Relaxed structures: AgCrTe2

In AgCrTe2, every Ag atom was replaced by Li, Na or Cu. Each began in the structure of AgCrTe2, and the atoms and the lattice relaxed within its symmetry.

AgCrTe2 (R-3m), spin-polarized, relaxed in PBEsol:
{"group": "R-3m", "cell": {"a": 3.94, "c": 24.277}, "sites": [["Ag", "3a", 0, 0, 0], ["Cr", "3b", 0, 0, 0.5], ["Te", "6c", 0, 0, 0.1078]]}

AgCrTe2 (R-3m), spin-polarized, relaxed in HSE06:
{"group": "R-3m", "cell": {"a": 4.06, "c": 24.469}, "sites": [["Ag", "3a", 0, 0, 0], ["Cr", "3b", 0, 0, 0.5], ["Te", "6c", 0, 0, 0.1083]]}

LiCrTe2 (R-3m), spin-polarized, unstable to distortion according to a learned potential, relaxed in r2SCAN (doubtful: two programs disagree under PBEsol):
{"group": "R-3m", "cell": {"a": 4.074, "c": 24.438}, "sites": [["Cr", "3b", 0, 0, 0.5], ["Li", "3a", 0, 0, 0], ["Te", "6c", 0, 0, 0.1071]]}

LiCrTe2 (R-3m), spin-polarized, unstable to distortion according to a learned potential, relaxed in PBEsol (doubtful: two programs disagree under PBEsol):
{"group": "R-3m", "cell": {"a": 3.977, "c": 24.312}, "sites": [["Cr", "3b", 0, 0, 0.5], ["Li", "3a", 0, 0, 0], ["Te", "6c", 0, 0, 0.1076]]}

LiCrTe2 (R-3m), spin-polarized, unstable to distortion according to a learned potential, relaxed in HSE06:
{"group": "R-3m", "cell": {"a": 4.075, "c": 24.301}, "sites": [["Cr", "3b", 0, 0, 0.5], ["Li", "3a", 0, 0, 0], ["Te", "6c", 0, 0, 0.1072]]}

NaCrTe2 (R-3m), spin-polarized, unstable to distortion according to a learned potential, relaxed in r2SCAN:
{"group": "R-3m", "cell": {"a": 4.094, "c": 26.201}, "sites": [["Cr", "3b", 0, 0, 0.5], ["Na", "3a", 0, 0, 0], ["Te", "6c", 0, 0, 0.1115]]}

NaCrTe2 (R-3m), spin-polarized, unstable to distortion according to a learned potential, relaxed in PBEsol:
{"group": "R-3m", "cell": {"a": 3.988, "c": 26.167}, "sites": [["Cr", "3b", 0, 0, 0.5], ["Na", "3a", 0, 0, 0], ["Te", "6c", 0, 0, 0.1122]]}

NaCrTe2 (R-3m), spin-polarized, unstable to distortion according to a learned potential, relaxed in HSE06:
{"group": "R-3m", "cell": {"a": 4.098, "c": 26.092}, "sites": [["Cr", "3b", 0, 0, 0.5], ["Na", "3a", 0, 0, 0], ["Te", "6c", 0, 0, 0.1117]]}

CuCrTe2 (R-3m), spin-polarized, relaxed in r2SCAN:
{"group": "R-3m", "cell": {"a": 4.049, "c": 23.25}, "sites": [["Cr", "3b", 0, 0, 0.5], ["Cu", "3a", 0, 0, 0], ["Te", "6c", 0, 0, 0.1045]]}

CuCrTe2 (R-3m), spin-polarized, relaxed in HSE06:
{"group": "R-3m", "cell": {"a": 4.064, "c": 23.307}, "sites": [["Cr", "3b", 0, 0, 0.5], ["Cu", "3a", 0, 0, 0], ["Te", "6c", 0, 0, 0.1053]]}

NaCrTe2 (R-3m), held on the lattice of AgCrTe2, spin-polarized, relaxed in r2SCAN:
{"group": "R-3m", "cell": {"a": 4.037, "c": 24.517}, "sites": [["Cr", "3b", 0, 0, 0.5], ["Na", "3a", 0, 0, 0], ["Te", "6c", 0, 0, 0.1107]]}

NaCrTe2 (R-3m), held on the lattice of AgCrTe2, spin-polarized, relaxed in PBEsol:
{"group": "R-3m", "cell": {"a": 3.94, "c": 24.278}, "sites": [["Cr", "3b", 0, 0, 0.5], ["Na", "3a", 0, 0, 0], ["Te", "6c", 0, 0, 0.111]]}

NaCrTe2 (R-3m), held on the lattice of AgCrTe2, spin-polarized, relaxed in HSE06:
{"group": "R-3m", "cell": {"a": 4.059, "c": 24.471}, "sites": [["Cr", "3b", 0, 0, 0.5], ["Na", "3a", 0, 0, 0], ["Te", "6c", 0, 0, 0.1111]]}
